Relaxed structures: GeSi5

In GeSi5, one Si atom in 25 (site 3 of 3) was replaced by P or Sb. All runs used one cell of 30 atoms, in which the atoms and the lattice relaxed.

P substituting for Si (site 3 of 3) in GeSi5 (I-4m2), 1 in 25, relaxed in PBEsol (GPAW):
30
Lattice="-7.7142 3.8518 0 -3.8664 -7.7221 0 -1.9239 5.7869 8.2146" pbc="T T T"
Ge -5.79 -1.935 0.008
Si -3.874 -5.777 1.436
Si -7.734 -1.959 1.4
Si -3.846 -1.912 1.4
Si -7.707 1.907 1.436
P -3.857 1.926 1.416
Si -7.724 -3.891 2.751
Si -3.859 -3.835 2.763
Si -7.722 -0.036 2.763
Si -3.857 0.021 2.751
Si -7.714 3.852 2.754
Si -5.79 -3.875 4.105
Si -9.647 -0.009 4.111
Si -5.79 0.004 4.105
Si -5.793 3.826 4.104
Si -9.636 3.878 4.104
Si -9.658 1.931 5.442
Si -5.771 5.772 5.442
Si -5.79 -1.935 5.458
Si -5.795 1.913 5.478
Si -9.633 5.79 5.478
Si -11.567 1.926 6.801
Si -7.742 1.941 6.8
Si -3.857 1.926 6.802
Si -7.686 5.763 6.8
Si -3.861 5.777 6.801
Ge -7.711 -0.002 8.206
Ge -11.597 3.852 8.209
Ge -3.831 3.851 8.209
Ge -7.718 7.706 8.206

Sb substituting for Si (site 3 of 3) in GeSi5 (I-4m2), 1 in 25, relaxed in PBEsol (GPAW):
30
Lattice="-7.7746 3.8813 0 -3.9001 -7.7881 0 -1.9373 5.8347 8.2687" pbc="T T T"
Ge -9.71 -1.954 0.007
Ge -5.837 -1.953 -0.001
Ge -1.965 -1.953 0.007
Si -3.855 -5.854 1.441
Si -3.905 -1.996 1.412
Si -7.77 -1.911 1.412
Si -7.82 1.947 1.441
Sb -3.887 1.941 1.409
Si -3.892 -3.915 2.774
Si -7.783 0.008 2.774
Si -7.775 3.881 2.779
Si -7.778 -3.74 2.882
Si -3.897 -0.166 2.882
Si -9.725 -0.013 4.129
Si -5.806 -3.899 4.158
Si -5.869 -0.007 4.158
Si -9.699 3.86 4.159
Si -5.85 3.903 4.159
Si -5.837 -1.953 5.496
Si -9.712 1.915 5.5
Si -5.812 1.95 5.492
Si -9.737 5.812 5.492
Si -5.837 5.847 5.5
Si -11.667 1.972 6.823
Si -7.759 1.965 6.819
Si -7.79 5.797 6.819
Si -3.882 5.79 6.823
Si -3.887 1.941 6.858
Ge -7.601 -0.015 8.146
Ge -7.948 7.778 8.146
